Computed properties of ScMo2Cr (P2/m)

ScMo2Cr was derived from HfMo2Cr (P2/m; itself made from NbW by substitution) by replacing Hf by Sc.

The geometry is from PBEsol (VASP, 500 eV cutoff) under symmetry constraints. Single-point runs followed with rSCAN (Quantum ESPRESSO). Values from the machine-learned potential SevenNet-0 and LDA (Quantum ESPRESSO) follow a separate relaxation.

Computing times, on virtual CPUs of a shared server
Method | k-points | One run
PBEsol (VASP) | 14×9×8 | not given
LDA (Quantum ESPRESSO) | 14×9×8 | 92 s on 8 CPUs
rSCAN (Quantum ESPRESSO) | 14×9×8 | 5.6 min on 8 CPUs
SevenNet-0 | n/a | under 1 s on 1 CPU
One run is the wall time to compute the 4-atom cell from scratch, at fixed geometry with those k-points, plus any analysis of its bands, orbitals and charges, which differs between methods.

The density of states is a broadened average over interpolated bands, and can be 20% or more from the value at the Fermi level itself. The properties listed below are for a state with no moment on Cr. The Fermi velocity is from interpolated bands, which at times puts it 10 to 20% too low.

Property | PBEsol | SevenNet-0 | rSCAN | LDA
Formation energy (eV/atom) | 0.225 | 0.088 | n/a | n/a
Volume per atom (Å³) | 15.19 | 16.30 | n/a | 14.76
Density of states at E_F (states/eV per atom) | 1.07 | n/a | 0.96 | 1.04
Highest phonon at Γ (cm⁻¹) | n/a | 236 | n/a | n/a
Mean Fermi velocity (10⁵ m/s) | 3.5 | n/a | 3.7 | 3.6

It has no band gap in PBEsol, and the states at the Fermi level are mainly Cr d and Mo d.

At 0 K, local-orbital PBE in the program SIESTA finds no imaginary vibration at the zone centre, though SevenNet-0 finds it unstable against strain. In PBEsol it is unstable against its elements.

data_ScMo2Cr
_symmetry_space_group_name_H-M 'P2/m'
_symmetry_Int_Tables_number 10
_cell_length_a 2.745
_cell_length_b 4.311
_cell_length_c 5.215
_cell_angle_alpha 90
_cell_angle_beta 99.93
_cell_angle_gamma 90
loop_
_atom_site_label
_atom_site_fract_x
_atom_site_fract_y
_atom_site_fract_z
Cr1 0 0 0
Mo1 0.2302 0.5 0.7607
Sc1 0.5 0 0.5